Relaxed structures: InSb

Biaxial strain was applied to InSb in the (001) plane. Positive strain is tensile. The atoms and the rest of the lattice relaxed, so that the only stress is the imposed one.

InSb (Fm-3m), unstable to distortion according to a learned potential, relaxed in LDA (GPAW):
{"group": "Fm-3m", "cell": {"a": 5.958}, "sites": [["In", "4a", 0, 0, 0], ["Sb", "4b", 0, 0, 0.5]]}

InSb (Fm-3m), unstable to distortion according to a learned potential, relaxed in rSCAN (GPAW):
{"group": "Fm-3m", "cell": {"a": 6.078}, "sites": [["In", "4a", 0, 0, 0], ["Sb", "4b", 0, 0, 0.5]]}

InSb (Fm-3m), +0.5% biaxial strain in the (001) plane, relaxed in r2SCAN (VASP):
{"group": "I4/mmm", "cell": {"a": 4.326, "c": 6.075}, "sites": [["In", "2a", 0, 0, 0], ["Sb", "2b", 0, 0, 0.5]]}

InSb (Fm-3m), +0.5% biaxial strain in the (001) plane, relaxed in PBEsol (VASP):
{"group": "I4/mmm", "cell": {"a": 4.29, "c": 6.022}, "sites": [["In", "2a", 0, 0, 0], ["Sb", "2b", 0, 0, 0.5]]}

InSb (Fm-3m), +0.5% biaxial strain in the (001) plane, relaxed in LDA (GPAW):
{"group": "I4/mmm", "cell": {"a": 4.234, "c": 5.944}, "sites": [["In", "2a", 0, 0, 0], ["Sb", "2b", 0, 0, 0.5]]}

InSb (Fm-3m), +1% biaxial strain in the (001) plane, relaxed in r2SCAN (VASP):
{"group": "I4/mmm", "cell": {"a": 4.348, "c": 6.061}, "sites": [["In", "2a", 0, 0, 0], ["Sb", "2b", 0, 0, 0.5]]}

InSb (Fm-3m), +1% biaxial strain in the (001) plane, relaxed in PBEsol (VASP):
{"group": "I4/mmm", "cell": {"a": 4.311, "c": 6.007}, "sites": [["In", "2a", 0, 0, 0], ["Sb", "2b", 0, 0, 0.5]]}

InSb (Fm-3m), +1% biaxial strain in the (001) plane, relaxed in LDA (GPAW):
{"group": "I4/mmm", "cell": {"a": 4.255, "c": 5.929}, "sites": [["In", "2a", 0, 0, 0], ["Sb", "2b", 0, 0, 0.5]]}

InSb (Fm-3m), +1.5% biaxial strain in the (001) plane, relaxed in r2SCAN (VASP):
{"group": "I4/mmm", "cell": {"a": 4.369, "c": 6.045}, "sites": [["In", "2a", 0, 0, 0], ["Sb", "2b", 0, 0, 0.5]]}

InSb (Fm-3m), +1.5% biaxial strain in the (001) plane, relaxed in PBEsol (VASP):
{"group": "I4/mmm", "cell": {"a": 4.333, "c": 5.989}, "sites": [["In", "2a", 0, 0, 0], ["Sb", "2b", 0, 0, 0.5]]}

InSb (Fm-3m), +1.5% biaxial strain in the (001) plane, relaxed in LDA (GPAW):
{"group": "I4/mmm", "cell": {"a": 4.276, "c": 5.915}, "sites": [["In", "2a", 0, 0, 0], ["Sb", "2b", 0, 0, 0.5]]}

InSb (Fm-3m), +1.5% biaxial strain in the (001) plane, relaxed in rSCAN (GPAW):
{"group": "I4/mmm", "cell": {"a": 4.363, "c": 6.035}, "sites": [["In", "2a", 0, 0, 0], ["Sb", "2b", 0, 0, 0.5]]}

InSb (Fm-3m), +1.5% biaxial strain in the (001) plane, other dimensions held, relaxed in r2SCAN (VASP):
{"group": "I4/mmm", "cell": {"a": 4.369, "c": 6.088}, "sites": [["In", "2a", 0, 0, 0], ["Sb", "2b", 0, 0, 0.5]]}

InSb (Fm-3m), +1.5% biaxial strain in the (001) plane, other dimensions held, relaxed in PBEsol (VASP):
{"group": "I4/mmm", "cell": {"a": 4.333, "c": 6.037}, "sites": [["In", "2a", 0, 0, 0], ["Sb", "2b", 0, 0, 0.5]]}

InSb (Fm-3m), +1.5% biaxial strain in the (001) plane, other dimensions held, relaxed in LDA (GPAW):
{"group": "I4/mmm", "cell": {"a": 4.276, "c": 5.958}, "sites": [["In", "2a", 0, 0, 0], ["Sb", "2b", 0, 0, 0.5]]}
